Relaxed structures: Ti2W3Cu

Hydrostatic pressure was applied to Ti2W3Cu. The atoms and the lattice relaxed at each pressure.

Ti2W3Cu (C2), unstable to distortion according to a learned potential, relaxed in r2SCAN (VASP):
{"group": "C2", "cell": {"a": 5.184, "b": 8.072, "c": 5.035, "beta": 118.26}, "sites": [["Cu", "2a", 0, 0.0049, 0], ["Ti", "2a", 0, 0.3322, 0], ["Ti", "2b", 0, 0.4963, 0.5], ["W", "2a", 0, 0.6746, 0], ["W", "2b", 0, 0.1578, 0.5], ["W", "2b", 0, 0.8342, 0.5]]}

Ti2W3Cu (C2), unstable to distortion according to a learned potential, relaxed in LDA (SIESTA):
{"group": "C2", "cell": {"a": 5.119, "b": 7.964, "c": 4.961, "beta": 117.97}, "sites": [["Cu", "2a", 0, 0.0051, 0], ["Ti", "2a", 0, 0.3333, 0], ["Ti", "2b", 0, 0.4951, 0.5], ["W", "2a", 0, 0.6747, 0], ["W", "2b", 0, 0.1584, 0.5], ["W", "2b", 0, 0.8334, 0.5]]}

Ti2W3Cu (C2), at 3 GPa, relaxed in PBEsol (VASP):
{"group": "C2", "cell": {"a": 5.118, "b": 8.021, "c": 4.967, "beta": 117.49}, "sites": [["Cu", "2a", 0, 0.0044, 0], ["Ti", "2a", 0, 0.3327, 0], ["Ti", "2b", 0, 0.4961, 0.5], ["W", "2a", 0, 0.6735, 0], ["W", "2b", 0, 0.1592, 0.5], ["W", "2b", 0, 0.8341, 0.5]]}

Ti2W3Cu (C2), at 3 GPa, relaxed in LDA (SIESTA):
{"group": "C2", "cell": {"a": 5.092, "b": 7.935, "c": 4.938, "beta": 117.87}, "sites": [["Cu", "2a", 0, 0.0054, 0], ["Ti", "2a", 0, 0.3335, 0], ["Ti", "2b", 0, 0.4948, 0.5], ["W", "2a", 0, 0.6745, 0], ["W", "2b", 0, 0.1584, 0.5], ["W", "2b", 0, 0.8334, 0.5]]}

Ti2W3Cu (C2), at 6 GPa, relaxed in PBEsol (VASP):
{"group": "C2", "cell": {"a": 5.092, "b": 7.99, "c": 4.941, "beta": 117.36}, "sites": [["Cu", "2a", 0, 0.0043, 0], ["Ti", "2a", 0, 0.3328, 0], ["Ti", "2b", 0, 0.4959, 0.5], ["W", "2a", 0, 0.6732, 0], ["W", "2b", 0, 0.1594, 0.5], ["W", "2b", 0, 0.8343, 0.5]]}

Ti2W3Cu (C2), at 6 GPa, relaxed in LDA (SIESTA):
{"group": "C2", "cell": {"a": 5.07, "b": 7.903, "c": 4.916, "beta": 117.79}, "sites": [["Cu", "2a", 0, 0.0052, 0], ["Ti", "2a", 0, 0.3336, 0], ["Ti", "2b", 0, 0.4949, 0.5], ["W", "2a", 0, 0.6741, 0], ["W", "2b", 0, 0.1587, 0.5], ["W", "2b", 0, 0.8335, 0.5]]}

Ti2W3Cu (C2), at 12 GPa, relaxed in PBEsol (VASP):
{"group": "C2", "cell": {"a": 5.045, "b": 7.928, "c": 4.896, "beta": 117.16}, "sites": [["Cu", "2a", 0, 0.0042, 0], ["Ti", "2a", 0, 0.333, 0], ["Ti", "2b", 0, 0.4958, 0.5], ["W", "2a", 0, 0.6726, 0], ["W", "2b", 0, 0.1598, 0.5], ["W", "2b", 0, 0.8345, 0.5]]}

Ti2W3Cu (C2), at 12 GPa, relaxed in r2SCAN (VASP):
{"group": "C2", "cell": {"a": 5.089, "b": 7.934, "c": 4.947, "beta": 117.99}, "sites": [["Cu", "2a", 0, 0.0049, 0], ["Ti", "2a", 0, 0.3328, 0], ["Ti", "2b", 0, 0.4957, 0.5], ["W", "2a", 0, 0.6737, 0], ["W", "2b", 0, 0.1584, 0.5], ["W", "2b", 0, 0.8344, 0.5]]}

Ti2W3Cu (C2), at 12 GPa, relaxed in LDA (SIESTA):
{"group": "C2", "cell": {"a": 5.028, "b": 7.845, "c": 4.872, "beta": 117.59}, "sites": [["Cu", "2a", 0, 0.0047, 0], ["Ti", "2a", 0, 0.3334, 0], ["Ti", "2b", 0, 0.4951, 0.5], ["W", "2a", 0, 0.6732, 0], ["W", "2b", 0, 0.1594, 0.5], ["W", "2b", 0, 0.8341, 0.5]]}
